Relaxed structures: SiSn

One point defect at a time was put into SiSn: Si vacancy (site 1 of 3); Si vacancy (site 3 of 3); Sn vacancy (site 1 of 3). The perfect cell has 30 atoms. Its lattice was held, and the atoms relaxed.

A neutral Si vacancy (site 1 of 3) in SiSn (Imm2), 30-atom cell, relaxed in r2SCAN (VASP):
29
Lattice="-4.2579 -8.4241 0 8.5157 -4.2121 0 -2.1289 6.3181 9.053" pbc="T T T"
Si -0.12 -8.446 0.086
Si 4.256 -8.284 0.097
Si 0.002 -4.352 0.097
Si 4.378 -4.19 0.086
Si 4.317 -10.421 1.128
Si -0.06 -2.216 1.128
Si 4.258 -2.106 1.322
Si -0.027 -6.392 1.369
Si 4.285 -6.244 1.369
Sn 2.042 -2.081 2.708
Sn 6.474 -2.132 2.708
Sn 2.129 -6.318 2.828
Sn -2.207 -6.247 2.817
Sn -2.051 -2.177 2.817
Sn 2.179 -8.469 4.608
Sn 2.079 -4.167 4.608
Sn -2.138 -0.014 4.604
Sn 2.138 0.014 4.604
Sn -2.129 -4.212 4.817
Si 4.2 -4.219 6.093
Si 0 0 6.084
Si 4.316 0.007 6.093
Si 0.061 -4.261 6.237
Si -4.319 -4.163 6.237
Sn -0.044 -2.073 7.649
Sn 4.258 -2.106 7.594
Sn 0.044 2.073 7.649
Sn -4.601 -2.022 7.819
Sn 4.601 2.022 7.819

A neutral Si vacancy (site 1 of 3) in SiSn (Imm2), 30-atom cell, relaxed in PBEsol (VASP):
29
Lattice="-4.2492 -8.3964 0 8.4984 -4.1982 0 -2.1246 6.2973 9.0073" pbc="T T T"
Si -0.122 -8.421 0.071
Si 4.24 -8.277 0.086
Si 0.009 -4.318 0.086
Si 4.371 -4.174 0.071
Si 4.278 -10.455 1.057
Si -0.029 -2.14 1.057
Si -0.027 -6.366 1.346
Si 4.277 -6.228 1.346
Si 4.249 -2.099 1.315
Sn 2.034 -2.078 2.69
Sn 6.464 -2.12 2.69
Sn 2.125 -6.297 2.802
Sn -2.227 -6.237 2.76
Sn -2.022 -2.16 2.76
Sn 2.174 -8.434 4.613
Sn 2.075 -4.16 4.613
Sn -2.153 -0.025 4.595
Sn 2.153 0.025 4.595
Sn -2.125 -4.198 4.773
Si 0 0 6.044
Si 4.188 -4.244 6.106
Si 4.311 0.046 6.106
Si 0.049 -4.273 6.215
Si -4.298 -4.124 6.215
Sn -0.048 -2.072 7.598
Sn 4.249 -2.099 7.556
Sn 0.048 2.072 7.598
Sn -4.656 -2.043 7.868
Sn 4.656 2.043 7.868

A neutral Si vacancy (site 3 of 3) in SiSn (Imm2), 30-atom cell, relaxed in r2SCAN (VASP):
29
Lattice="-4.2579 -8.4241 0 8.5157 -4.2121 0 -2.1289 6.3181 9.053" pbc="T T T"
Si 0.082 -8.31 0.116
Si 0.056 0.038 0.135
Si 4.253 -8.462 0.168
Si 4.385 -4.379 0.152
Si 0.051 -4.153 0.187
Si 4.012 -10.537 1.392
Si 4.306 -6.401 1.439
Si -0.003 -6.273 1.406
Si 0.102 -2.039 1.42
Sn 4.862 -2.125 1.558
Sn -2.248 -6.235 2.848
Sn 2.274 -2.171 2.937
Sn -2.053 -1.825 2.948
Sn 2.137 -6.591 2.952
Sn 6.438 -0.562 4.637
Sn -2.088 0.564 4.635
Sn 2.163 -4.358 4.722
Sn -2.093 -4.076 4.685
Sn 2.171 0.037 4.671
Si 4.327 -0.079 6.121
Si 0.037 0.108 6.137
Si -4.233 -4.225 6.167
Si 0.022 -4.222 6.203
Si 4.332 -4.175 6.16
Sn 0.046 -2.019 7.62
Sn 4.339 2.016 7.635
Sn -4.191 -2.087 7.658
Sn 4.267 -2.119 7.738
Sn 0.101 2.147 7.754

A neutral Si vacancy (site 3 of 3) in SiSn (Imm2), 30-atom cell, relaxed in PBEsol (VASP):
29
Lattice="-4.2492 -8.3964 0 8.4984 -4.1982 0 -2.1246 6.2973 9.0073" pbc="T T T"
Si 0.082 -8.301 0.132
Si 0.052 0.049 0.146
Si 4.236 -8.447 0.179
Si 4.381 -4.355 0.163
Si 0.048 -4.138 0.183
Si 3.943 -10.506 1.427
Si 4.294 -6.383 1.43
Si -0.016 -6.253 1.395
Si 0.112 -2.031 1.41
Sn 4.927 -2.122 1.594
Sn -2.264 -6.205 2.823
Sn 2.124 -6.565 2.93
Sn 2.294 -2.168 2.904
Sn -2.045 -1.82 2.924
Sn 6.422 -0.574 4.577
Sn 2.17 0.039 4.639
Sn -2.079 0.573 4.581
Sn 2.162 -4.344 4.701
Sn -2.092 -4.057 4.667
Si -4.241 -4.207 6.126
Si 4.337 -4.163 6.12
Si 4.325 -0.086 6.079
Si 0.036 0.113 6.098
Si 0.022 -4.207 6.177
Sn -4.184 -2.08 7.626
Sn 0.043 -2.006 7.586
Sn 4.332 2.003 7.598
Sn 4.252 -2.117 7.701
Sn 0.102 2.148 7.717

A neutral Sn vacancy (site 1 of 3) in SiSn (Imm2), 30-atom cell, relaxed in r2SCAN (VASP):
29
Lattice="-4.2579 -8.4241 0 8.5157 -4.2121 0 -2.1289 6.3181 9.053" pbc="T T T"
Si 0.117 -8.576 0.044
Si 4.338 -10.608 1.222
Si 0.033 -6.389 1.218
Si 4.36 -6.386 1.218
Si 0.035 -2.1 1.221
Si 4.321 -2.257 1.269
Sn 2.194 -6.553 2.716
Sn 2.158 -2.172 2.737
Sn -2.067 -6.29 2.787
Sn 6.457 -2.716 2.754
Sn -2.059 -1.611 2.761
Sn 2.103 -8.805 4.518
Sn 2.359 -4.354 4.51
Sn -2.024 -3.986 4.476
Sn 1.982 -0.052 4.626
Si -4.203 -4.299 5.957
Si 0.144 -4.254 5.982
Sn 4.932 -4.144 5.981
Si -0.361 -0.078 6.001
Si 4.229 -0.234 6.136
Sn -4.117 -2.239 7.535
Sn 0.111 -2.147 7.538
Sn -0.031 2.022 7.498
Sn 4.302 2.024 7.484
Si 4.353 -2.116 7.617
Si 2.345 -2.171 8.986
Si -6.289 -2.137 8.981
Si 2.125 2.007 8.995
Si -2.204 2.113 9.015

A neutral Sn vacancy (site 1 of 3) in SiSn (Imm2), 30-atom cell, relaxed in PBEsol (VASP):
29
Lattice="-4.2492 -8.3964 0 8.4984 -4.1982 0 -2.1246 6.2973 9.0073" pbc="T T T"
Si 0.119 -8.546 0.041
Si 4.317 -10.57 1.226
Si 0.033 -6.367 1.206
Si 4.363 -6.369 1.221
Si 0.031 -2.092 1.218
Si 4.316 -2.254 1.266
Sn 2.19 -6.533 2.699
Sn 2.155 -2.163 2.723
Sn -2.063 -6.27 2.771
Sn 6.44 -2.717 2.77
Sn -2.05 -1.592 2.777
Sn 2.09 -8.773 4.504
Sn 2.37 -4.343 4.499
Sn -2.016 -3.974 4.459
Sn 1.968 -0.05 4.613
Si -4.196 -4.283 5.929
Sn 4.977 -4.126 5.9
Si -0.404 -0.08 5.924
Si 0.151 -4.235 5.955
Si 4.211 -0.24 6.11
Sn 4.29 2.017 7.449
Sn -4.108 -2.213 7.487
Sn 0.113 -2.121 7.494
Sn -0.036 2.001 7.452
Si 4.344 -2.131 7.571
Si 2.342 -2.167 8.944
Si -6.28 -2.123 8.937
Si 2.119 1.993 8.951
Si -2.202 2.101 8.968
